Relaxed structures: Nb2Se3S

Biaxial strain was applied to a sheet of Nb2Se3S in its plane. Positive strain is tensile. Only the atoms relaxed in the strained cells.

A sheet of Nb2Se3S, +0.75% biaxial strain in its plane, relaxed in PBEsol (VASP):
6
Lattice="5.9247 0 0 0 3.4167 0 0 0 16.4257" pbc="T T F"
Se 4.94 1.708 6.497
Se 1.988 0 6.587
Nb 4.015 0 8.231
Nb 0.932 1.708 8.236
S 4.926 1.708 9.729
Se 1.989 0 9.879

A sheet of Nb2Se3S, +0.75% biaxial strain in its plane, relaxed in PBE (GPAW):
6
Lattice="6.0059 0 0 0 3.4675 0 0 0 16.4257" pbc="T T F"
Se 5.007 1.734 6.494
Se 2.013 0 6.577
Nb 4.061 0 8.231
Nb 0.955 1.734 8.237
S 4.997 1.734 9.728
Se 2.015 0 9.892

A sheet of Nb2Se3S, +1.5% biaxial strain in its plane, relaxed in PBEsol (VASP):
6
Lattice="5.9688 0 0 0 3.4422 0 0 0 16.4257" pbc="T T F"
Se 4.976 1.721 6.503
Se 2.003 0 6.597
Nb 4.047 0 8.231
Nb 0.935 1.721 8.237
S 4.962 1.721 9.722
Se 2.005 0 9.869

A sheet of Nb2Se3S, +1.5% biaxial strain in its plane, relaxed in PBE (GPAW):
6
Lattice="6.0506 0 0 0 3.4933 0 0 0 16.4257" pbc="T T F"
Se 5.044 1.747 6.5
Se 2.029 0 6.587
Nb 4.095 0 8.232
Nb 0.958 1.747 8.237
S 5.034 1.747 9.721
Se 2.03 0 9.882

A sheet of Nb2Se3S, +2.25% biaxial strain in its plane, relaxed in PBEsol (VASP):
6
Lattice="6.0129 0 0 0 3.4676 0 0 0 16.4257" pbc="T T F"
Se 5.012 1.734 6.509
Se 2.018 0 6.608
Nb 4.081 0 8.231
Nb 0.938 1.734 8.237
S 4.999 1.734 9.716
Se 2.021 0 9.859

A sheet of Nb2Se3S, +2.25% biaxial strain in its plane, relaxed in PBE (GPAW):
6
Lattice="6.0954 0 0 0 3.5192 0 0 0 16.4257" pbc="T T F"
Se 5.08 1.76 6.507
Se 2.044 0 6.596
Nb 4.127 0 8.232
Nb 0.963 1.76 8.238
S 5.071 1.76 9.713
Se 2.046 0 9.873
